Computed properties of Cs4Li2InGaCl12 (I4/mmm)

This crystal was derived from Cs2LiInI6 (P4/mmm; itself made from CsPbI3 by substitution) by replacing I by Cl, then replacing 50% of the In by Ga in an ordered pattern.

The geometry is from PBEsol (VASP, 520 eV cutoff) under symmetry constraints. Single-point runs followed with the hybrid HSE06@PBE (GPAW). Values from the machine-learned potential PET-OMat-S follow a separate relaxation.

Computing times, on virtual CPUs of a shared server
Method | k-points | One run
PBEsol (VASP) | 3×3×3 | not given
HSE06@PBE (GPAW) | 2×2×2 | 3.8 min on 6 CPUs
PET-OMat-S | n/a | under 1 s on 1 CPU
One run is the wall time to compute the 20-atom cell from scratch, at fixed geometry with those k-points, plus any analysis of its bands, orbitals and charges, which differs between methods.

A machine-learned potential finds that this structure, once disturbed, distorts and gains at least 67 meV per atom.

Property | Method and value
Band gap (eV) | PBEsol gives 0.91, HSE06@PBE gives 2.16
Formation energy (eV/atom) | PBEsol gives −1.641, PET-OMat-S gives −1.743
Volume per atom (Å³) | PBEsol gives 27.01, PET-OMat-S gives 29.64
Harmonic-mean electron mass (m_e) | PBEsol gives 0.635
Harmonic-mean hole mass (m_e) | PBEsol gives 1.62

In PBEsol the gap is direct in this ordered cell; the valence edge is mainly Cl p; the conduction edge is mainly Cl p, In s and Ga s.

At 0 K, PET-OMat-S finds it unstable, with imaginary vibration at the zone centre (down to 92i cm⁻¹).

data_Cs4Li2InGaCl12
_symmetry_space_group_name_H-M 'I4/mmm'
_symmetry_Int_Tables_number 139
_cell_length_a 7.172
_cell_length_b 7.172
_cell_length_c 21.003
_cell_angle_alpha 90
_cell_angle_beta 90
_cell_angle_gamma 90
loop_
_atom_site_label
_atom_site_fract_x
_atom_site_fract_y
_atom_site_fract_z
Li1 0 0 0.2529
Ga1 0 0 0
In1 0 0 0.5
Cl1 0.2447 0.2447 0
Cl2 0 0 0.1056
Cl3 0 0 0.3855
Cl4 0.25 0.25 0.25
Cs1 0 0.5 0.1408